Monoclinic Na2LaYTe3S from first principles

Na2LaYTe3S was modelled from Na2LaYSe4 (P2/m) by replacing Se by S, then replacing 75% of the S by Te in an ordered pattern.

How was it computed?
PBEsol: plane-wave DFT (VASP), gave the structure
HSE06: hybrid DFT (VASP), at the PBEsol geometry
PET-OMat-S: machine-learned potential, relaxed for itself

Computing times, on virtual CPUs of a shared AMD EPYC server
Method | k-points | One run
PBEsol (VASP) | 4×6×4 | 3.5 min on 1 CPU
r2SCAN (VASP) | 4×6×4 | 3 min on 4 CPUs
B1WC (VASP) | 2×3×2 | 2.5 min on 6 CPUs
HSE06 (VASP) | 2×3×2 | 3.1 min on 6 CPUs
PET-OMat-S | n/a | under 1 s on 1 CPU
One run is the wall time to compute the 8-atom cell from scratch, at fixed geometry with those k-points, plus any analysis of its bands, orbitals and charges, which differs between methods.

Spin-orbit coupling is left out of the properties listed below, though the crystal holds Te. The formation energy's elemental references include the S8 molecule.

Where are the atoms?
{"space_group": "Pm (No. 6)", "abc_angstrom": [7.559, 4.363, 7.676], "angles": [90, 107.98, 90], "sites": [["Na", "1a", 0.9952, 0, 0.0011], ["Na", "1b", 0.5183, 0.5, 0.9891], ["Te", "1a", 0.2581, 0, 0.7583], ["Te", "1a", 0.7448, 0, 0.2544], ["Te", "1b", 0.265, 0.5, 0.2696], ["S", "1b", 0.7154, 0.5, 0.6974], ["Y", "1a", 0.5112, 0, 0.516], ["La", "1b", 0.9919, 0.5, 0.5142]]}

What does the calculation predict?
Band gap (eV): PBEsol gives 1.17, HSE06 gives 1.89
Formation energy (eV/atom): PBEsol gives −1.432, PET-OMat-S gives −1.464
Volume per atom (Å³): PBEsol gives 30.10, PET-OMat-S gives 31.72
Bulk modulus (GPa): PBEsol gives 29, PET-OMat-S gives 24

In PBEsol the gap is indirect; the valence edge is mainly Te p; the conduction edge is mainly Y d and La d.

What is known of its stability?
At 0 K, PBEsol finds no imaginary vibration at the zone centre. Its PBEsol energy of mixing from Na2LaYS4 and Na2LaYTe4 in the P2/m structure is +33 meV/atom.